Relaxed structures: MgPd5Ag4

Films of MgPd5Ag4 with (110) faces were cut to different thicknesses. Each has the bulk's composition, and bare surfaces. The in-plane lattice was held at the bulk's, and all atoms relaxed.

MgPd5Ag4 (P4/mmm), relaxed in PBEsol:
{"group": "P4/mmm", "cell": {"a": 3.147, "c": 15.715}, "sites": [["Ag", "2g", 0, 0, 0.1991], ["Ag", "2g", 0, 0, 0.3996], ["Mg", "1a", 0, 0, 0], ["Pd", "1d", 0.5, 0.5, 0.5], ["Pd", "2h", 0.5, 0.5, 0.0951], ["Pd", "2h", 0.5, 0.5, 0.2985]]}

The (110) surface of MgPd5Ag4 (P4/mmm), 4.5 Å film, relaxed in r2SCAN:
20
Lattice="16.0194 0 0 0 4.4669 0 0 0 15.2252" pbc="T T F"
Mg 0 2.233 6.284
Ag 6.455 2.233 6.275
Ag 9.564 2.233 6.275
Ag 3.221 2.233 6.397
Ag 12.799 2.233 6.397
Pd 1.466 0 6.734
Pd 4.891 0 6.687
Pd 8.01 0 6.68
Pd 11.128 0 6.687
Pd 14.553 0 6.734
Pd 1.466 2.233 8.492
Pd 4.891 2.233 8.539
Pd 8.01 2.233 8.546
Pd 11.128 2.233 8.539
Pd 14.553 2.233 8.492
Ag 3.221 0 8.829
Ag 12.799 0 8.829
Mg 0 0 8.941
Ag 6.455 0 8.95
Ag 9.564 0 8.95

The (110) surface of MgPd5Ag4 (P4/mmm), 4.5 Å film, relaxed in PBEsol:
20
Lattice="15.7157 0 0 0 4.4501 0 0 0 15.2252" pbc="T T F"
Ag 6.364 2.225 6.181
Ag 9.352 2.225 6.181
Mg 0 2.225 6.254
Ag 3.206 2.225 6.403
Ag 12.51 2.225 6.403
Pd 4.887 0 6.728
Pd 7.858 0 6.74
Pd 10.829 0 6.728
Pd 1.462 0 6.758
Pd 14.254 0 6.758
Pd 1.462 2.225 8.467
Pd 4.887 2.225 8.497
Pd 7.858 2.225 8.485
Pd 10.829 2.225 8.497
Pd 14.254 2.225 8.467
Ag 3.206 0 8.823
Ag 12.51 0 8.823
Mg 0 0 8.971
Ag 6.364 0 9.044
Ag 9.352 0 9.044

The (110) surface of MgPd5Ag4 (P4/mmm), 6.7 Å film, relaxed in r2SCAN (doubtful: the cells may differ in a second way, such as a distortion that only some of them made, so their differences needn't come from the stated change):
30
Lattice="16.0194 0 0 0 4.4669 0 0 0 17.4505" pbc="T T F"
Mg 0 2.233 6.396
Pd 4.777 0 6.538
Pd 8.01 0 6.546
Pd 11.242 0 6.538
Ag 3.164 2.233 6.48
Ag 6.394 2.233 6.48
Ag 9.625 2.233 6.48
Ag 12.855 2.233 6.48
Pd 1.485 0 6.613
Pd 14.535 0 6.613
Mg 0 0 8.725
Ag 3.194 0 8.725
Ag 6.393 0 8.725
Ag 9.626 0 8.725
Ag 12.825 0 8.725
Pd 1.478 2.233 8.725
Pd 4.771 2.233 8.725
Pd 8.01 2.233 8.725
Pd 11.248 2.233 8.725
Pd 14.542 2.233 8.725
Pd 1.485 0 10.837
Pd 14.535 0 10.837
Pd 4.777 0 10.912
Pd 8.01 0 10.904
Pd 11.242 0 10.912
Ag 3.164 2.233 10.971
Ag 6.394 2.233 10.971
Ag 9.625 2.233 10.971
Ag 12.855 2.233 10.971
Mg 0 2.233 11.054

The (110) surface of MgPd5Ag4 (P4/mmm), 6.7 Å film, relaxed in PBEsol (doubtful: the cells may differ in a second way, such as a distortion that only some of them made, so their differences needn't come from the stated change):
30
Lattice="15.7157 0 0 0 4.4501 0 0 0 17.4505" pbc="T T F"
Mg 0 2.225 6.379
Pd 4.698 0 6.547
Pd 11.017 0 6.547
Ag 3.121 2.225 6.493
Ag 6.279 2.225 6.487
Ag 9.437 2.225 6.487
Ag 12.595 2.225 6.493
Pd 1.483 0 6.619
Pd 7.858 0 6.553
Pd 14.233 0 6.619
Mg 0 0 8.725
Ag 3.148 0 8.725
Ag 6.279 0 8.725
Ag 9.437 0 8.725
Ag 12.567 0 8.725
Pd 1.468 2.225 8.725
Pd 4.695 2.225 8.725
Pd 7.858 2.225 8.725
Pd 11.021 2.225 8.725
Pd 14.247 2.225 8.725
Pd 1.483 0 10.832
Pd 14.233 0 10.832
Pd 4.698 0 10.904
Pd 7.858 0 10.898
Pd 11.017 0 10.904
Ag 3.121 2.225 10.957
Ag 6.279 2.225 10.963
Ag 9.437 2.225 10.963
Ag 12.595 2.225 10.957
Mg 0 2.225 11.072

The (110) surface of MgPd5Ag4 (P4/mmm), 8.9 Å film, relaxed in r2SCAN:
40
Lattice="16.0194 0 0 0 4.4669 0 0 0 19.6757" pbc="T T F"
Ag 6.401 2.233 6.304
Ag 9.618 2.233 6.304
Mg 0 2.233 6.366
Ag 3.178 2.233 6.381
Ag 12.841 2.233 6.381
Pd 4.798 0 6.643
Pd 8.01 0 6.618
Pd 11.221 0 6.643
Pd 1.513 0 6.694
Pd 14.507 0 6.694
Pd 8.01 2.233 8.538
Pd 1.502 2.233 8.614
Pd 4.817 2.233 8.566
Pd 11.203 2.233 8.566
Pd 14.518 2.233 8.614
Mg 0 0 8.81
Ag 3.215 0 8.853
Ag 6.426 0 8.854
Ag 9.594 0 8.854
Ag 12.804 0 8.853
Ag 3.215 2.233 10.822
Ag 6.426 2.233 10.821
Ag 9.594 2.233 10.821
Ag 12.804 2.233 10.822
Mg 0 2.233 10.865
Pd 1.502 0 11.062
Pd 4.817 0 11.109
Pd 8.01 0 11.138
Pd 11.203 0 11.109
Pd 14.518 0 11.062
Pd 1.513 2.233 12.982
Pd 4.798 2.233 13.033
Pd 11.221 2.233 13.033
Pd 14.507 2.233 12.982
Pd 8.01 2.233 13.057
Mg 0 0 13.309
Ag 3.178 0 13.295
Ag 12.841 0 13.295
Ag 6.401 0 13.372
Ag 9.618 0 13.372

The (110) surface of MgPd5Ag4 (P4/mmm), 8.9 Å film, relaxed in PBEsol:
40
Lattice="15.7157 0 0 0 4.4501 0 0 0 19.6757" pbc="T T F"
Mg 0 2.225 6.323
Ag 6.284 2.225 6.294
Ag 9.431 2.225 6.294
Ag 3.14 2.225 6.363
Ag 12.576 2.225 6.363
Pd 1.515 0 6.715
Pd 4.721 0 6.68
Pd 7.858 0 6.652
Pd 10.995 0 6.68
Pd 14.201 0 6.715
Pd 4.734 2.225 8.547
Pd 7.858 2.225 8.516
Pd 10.982 2.225 8.547
Pd 1.495 2.225 8.578
Pd 14.22 2.225 8.578
Mg 0 0 8.832
Ag 3.161 0 8.885
Ag 6.309 0 8.886
Ag 9.407 0 8.886
Ag 12.555 0 8.885
Mg 0 2.225 10.844
Ag 3.161 2.225 10.791
Ag 6.309 2.225 10.79
Ag 9.407 2.225 10.79
Ag 12.555 2.225 10.791
Pd 1.495 0 11.097
Pd 4.734 0 11.129
Pd 10.982 0 11.129
Pd 14.22 0 11.097
Pd 7.858 0 11.16
Pd 1.515 2.225 12.96
Pd 4.721 2.225 12.996
Pd 7.858 2.225 13.023
Pd 10.995 2.225 12.996
Pd 14.201 2.225 12.96
Ag 3.14 0 13.313
Ag 12.576 0 13.313
Mg 0 0 13.352
Ag 6.284 0 13.381
Ag 9.431 0 13.381
